Computed properties of AmO2 (I41/amd)

AmO2 was modelled from AmO2 (Fm-3m) by relaxing it anew from the anatase structure.

Method
Structure relaxed by PBEsol in the program VASP. Relaxed separately: r2SCAN (VASP).

Computing times, on virtual CPUs of a shared Intel Xeon server
Method | k-points | One run
PBEsol (VASP) | 9×9×9 | 2.4 min on 2 CPUs
r2SCAN (VASP) | 9×9×9 | 2.1 min on 8 CPUs
r2SCAN-L (VASP) | 9×9×9 | 86 s on 16 CPUs
HSE06 (VASP) | 8×8×8 | 2.1 h on 16 CPUs
One run is the wall time to compute the 6-atom cell from scratch, at fixed geometry with those k-points, plus any analysis of its bands, orbitals and charges, which differs between methods. HSE06 (VASP) takes its exact exchange from every second k-point along each axis.

PBEsol often misses the gap of magnetic compounds like this one. The formation energy's elemental references include fcc Am. Spin-orbit coupling leaves real trivalent Am with no net moment, so Am's spin moment doesn't compare with a measured moment. A false metallic state tends to favour parallel spins. Real UO2, for one, is an antiferromagnet, and NpO2 and PuO2 have no ordered moment. Spin-orbit coupling is strong in a 5f shell, and a method leaves it out unless its name or settings say otherwise. PBEsol: Without a Hubbard U, the 5f levels lie too near the Fermi level, and PBEsol's volumes for magnetic 5f compounds are typically 4 to 5% below the measured ones. r2SCAN: A partly filled 5f shell can settle in one of several states, which need not be the lowest, nor the same in every cell. Bulk AmO2 (anatase) was computed with parallel spins. At its relaxed geometry under PBEsol, the lower of two antiparallel starts ends about 265 meV per magnetic atom higher, and no other order was tried.

Structure
The crystal is tetragonal (I41/amd). Its primitive cell in POSCAR format:
AmO2
1.0
-4.25 0 0
0 4.25 0
2.125 -2.125 -5.5052
Am O
2 4
Direct
0 0 0
0.75 0.25 0.5
0.7978 0.7978 0.5955
0.5478 0.0478 0.0955
0.9522 0.4522 0.9045
0.2022 0.2022 0.4045

Properties
Method | Formation energy (eV/atom) | Spin moment per atom (μB) | Volume per atom (Å³)
PBEsol | −2.997 | 1.67 | 16.57
r2SCAN | −3.026 | 1.67 | 16.99

Stability
In PBEsol another structure, of space group Fm-3m, lies 157 meV/atom lower.